TaNbWC3 (P-62c)

This crystal was derived from TaNbWN3 (P-6; itself made from TaN by substitution) by replacing N by C, then rearranging the Nb and W atoms into a pattern of space group P-62c.

How was it computed?
PBE: plane-wave DFT (Quantum ESPRESSO), gave the structure
PET-OMat-S: machine-learned potential, relaxed for itself

Computing times, on virtual CPUs of a shared server
Method | k-points | One run
PBE (Quantum ESPRESSO) | 7×7×5 | 2.1 min on 8 CPUs
PET-OMat-S | n/a | under 1 s on 1 CPU
One run is the wall time to compute the 12-atom cell from scratch, at fixed geometry with those k-points, plus any analysis of its bands, orbitals and charges, which differs between methods.

The density of states is a broadened average over interpolated bands, and can be 20% or more from the value at the Fermi level itself. The formation energy's elemental references include diamond-cubic C.

Where are the atoms?
The crystal is hexagonal (P-62c). Its primitive cell in extended XYZ format, in Å:
12
Lattice="5.2704 0 0 -2.6352 4.5643 0 0 0 5.8961" pbc="T T T"
C -0.53 4.528 0
C -0.53 4.528 2.948
C 1.582 2.704 0
C 1.582 2.704 2.948
C 4.218 1.787 0
C 4.218 1.787 2.948
Nb 2.635 1.485 1.474
Nb 0 3.007 4.422
W 2.635 1.485 4.422
W 0 3.007 1.474
Ta 2.635 4.528 0
Ta 2.635 4.528 2.948

What does the calculation predict?
Method | Formation energy (eV/atom) | Volume per atom (Å³) | Bulk modulus (GPa) | Density of states within 0.4 eV of E_F (states/eV per atom)
PBE | −0.049 | 11.82 | n/a | 0.45
PET-OMat-S | −0.042 | 11.89 | 286 | n/a

It has no band gap in PBE.

What is known of its stability?
At 0 K, PET-OMat-S finds no imaginary vibration in a supercell of 48 atoms. In PBE another ordering, of space group P-62m, lies 6 meV/atom lower.